Relaxed structures: TaRuCoAl

Hydrostatic pressure was applied to TaRuCoAl. The atoms and the lattice relaxed at each pressure.

TaRuCoAl (P4mm), at 2 GPa, relaxed in PBEsol (our DFT code):
{"group": "P4mm", "cell": {"a": 3.058, "c": 5.778}, "sites": [["Al", "1a", 0, 0, 0.0076], ["Co", "1b", 0.5, 0.5, 0.2479], ["Ru", "1b", 0.5, 0.5, 0.7559], ["Ta", "1a", 0, 0, 0.4886]]}

TaRuCoAl (P4mm), at 2 GPa, relaxed in LDA (GPAW):
{"group": "P4mm", "cell": {"a": 3.035, "c": 5.738}, "sites": [["Al", "1a", 0, 0, 0.0081], ["Co", "1b", 0.5, 0.5, 0.2473], ["Ru", "1b", 0.5, 0.5, 0.756], ["Ta", "1a", 0, 0, 0.4886]]}

TaRuCoAl (P4mm), at 2 GPa, relaxed in PBE (CP2K):
{"group": "P4mm", "cell": {"a": 3.093, "c": 5.823}, "sites": [["Al", "1a", 0, 0, 0.0073], ["Co", "1b", 0.5, 0.5, 0.2492], ["Ru", "1b", 0.5, 0.5, 0.7551], ["Ta", "1a", 0, 0, 0.4884]]}

TaRuCoAl (P4mm), at 4 GPa, relaxed in PBEsol (our DFT code):
{"group": "P4mm", "cell": {"a": 3.049, "c": 5.763}, "sites": [["Al", "1a", 0, 0, 0.0077], ["Co", "1b", 0.5, 0.5, 0.2474], ["Ru", "1b", 0.5, 0.5, 0.7564], ["Ta", "1a", 0, 0, 0.4886]]}

TaRuCoAl (P4mm), at 4 GPa, relaxed in LDA (GPAW):
{"group": "P4mm", "cell": {"a": 3.026, "c": 5.724}, "sites": [["Al", "1a", 0, 0, 0.0082], ["Co", "1b", 0.5, 0.5, 0.2468], ["Ru", "1b", 0.5, 0.5, 0.7564], ["Ta", "1a", 0, 0, 0.4886]]}

TaRuCoAl (P4mm), at 4 GPa, relaxed in PBE (CP2K):
{"group": "P4mm", "cell": {"a": 3.083, "c": 5.807}, "sites": [["Al", "1a", 0, 0, 0.0074], ["Co", "1b", 0.5, 0.5, 0.2486], ["Ru", "1b", 0.5, 0.5, 0.7556], ["Ta", "1a", 0, 0, 0.4884]]}

TaRuCoAl (P4mm), at 6 GPa, relaxed in PBEsol (our DFT code):
{"group": "P4mm", "cell": {"a": 3.04, "c": 5.749}, "sites": [["Al", "1a", 0, 0, 0.0078], ["Co", "1b", 0.5, 0.5, 0.2469], ["Ru", "1b", 0.5, 0.5, 0.7568], ["Ta", "1a", 0, 0, 0.4885]]}

TaRuCoAl (P4mm), at 6 GPa, relaxed in r2SCAN (our DFT code):
{"group": "P4mm", "cell": {"a": 3.053, "c": 5.766}, "sites": [["Al", "1a", 0, 0, 0.0076], ["Co", "1b", 0.5, 0.5, 0.2481], ["Ru", "1b", 0.5, 0.5, 0.7561], ["Ta", "1a", 0, 0, 0.4883]]}

TaRuCoAl (P4mm), at 6 GPa, relaxed in PBE (CP2K):
{"group": "P4mm", "cell": {"a": 3.074, "c": 5.791}, "sites": [["Al", "1a", 0, 0, 0.0074], ["Co", "1b", 0.5, 0.5, 0.2482], ["Ru", "1b", 0.5, 0.5, 0.7561], ["Ta", "1a", 0, 0, 0.4883]]}
